Relaxed structures: In2Al3As5

Biaxial strain was applied to In2Al3As5 in the (001) plane. Positive strain is tensile. Indices refer to the conventional cell of the ordered crystal (C2). On the cubic axes of the simpler crystal in which Al and In aren't told apart, (001) is of the type {210}. The atoms and the rest of the lattice relaxed, so that the only stress is the imposed one.

In2Al3As5 (C2), -2% biaxial strain in the (001) plane, relaxed in PBE:
{"group": "C2", "cell": {"a": 12.907, "b": 5.787, "c": 9.249, "beta": 133.52}, "sites": [["Al", "2a", 0, 0.4028, 0], ["Al", "4c", 0.104, 0.9014, 0.8065], ["As", "2b", 0, 0.114, 0.5], ["As", "4c", 0.0849, 0.6482, 0.2816], ["As", "4c", 0.1937, 0.1647, 0.0838], ["In", "4c", 0.2001, 0.4023, 0.6042]]}

In2Al3As5 (C2), -1% biaxial strain in the (001) plane, relaxed in PBE:
{"group": "C2", "cell": {"a": 13.039, "b": 5.846, "c": 9.279, "beta": 134.2}, "sites": [["Al", "2a", 0, 0.4021, 0], ["Al", "4c", 0.1042, 0.9006, 0.8067], ["As", "2b", 0, 0.1155, 0.5], ["As", "4c", 0.0848, 0.6492, 0.2814], ["As", "4c", 0.1936, 0.1654, 0.0837], ["In", "4c", 0.2002, 0.401, 0.6042]]}

In2Al3As5 (C2), +1% biaxial strain in the (001) plane, relaxed in PBE:
{"group": "C2", "cell": {"a": 13.097, "b": 5.964, "c": 9.315, "beta": 134.44}, "sites": [["Al", "2a", 0, 0.401, 0], ["Al", "4c", 0.2027, 0.3992, 0.5983], ["As", "2b", 0, 0.6179, 0.5], ["As", "4c", 0.1098, 0.1665, 0.3032], ["As", "4c", 0.1964, 0.6509, 0.1119], ["In", "4c", 0.0961, 0.8989, 0.7965]]}

In2Al3As5 (C2), +2% biaxial strain in the (001) plane, relaxed in PBE:
{"group": "C2", "cell": {"a": 12.997, "b": 6.023, "c": 9.297, "beta": 133.74}, "sites": [["Al", "2a", 0, 0.4006, 0], ["Al", "4c", 0.2028, 0.3987, 0.5983], ["As", "2b", 0, 0.6189, 0.5], ["As", "4c", 0.1098, 0.167, 0.3031], ["As", "4c", 0.1964, 0.6516, 0.112], ["In", "4c", 0.0961, 0.898, 0.7966]]}

In2Al3As5 (C2), +2% biaxial strain in the (001) plane, other dimensions held, relaxed in PBE:
{"group": "C2", "cell": {"a": 13.2, "b": 6.023, "c": 9.407, "beta": 134.43}, "sites": [["Al", "2a", 0, 0.5989, 0], ["Al", "4c", 0.1044, 0.101, 0.4018], ["As", "2b", 0, 0.8813, 0.5], ["As", "4c", 0.0846, 0.3488, 0.8881], ["As", "4c", 0.1934, 0.8334, 0.3032], ["In", "4c", 0.2005, 0.6016, 0.7967]]}
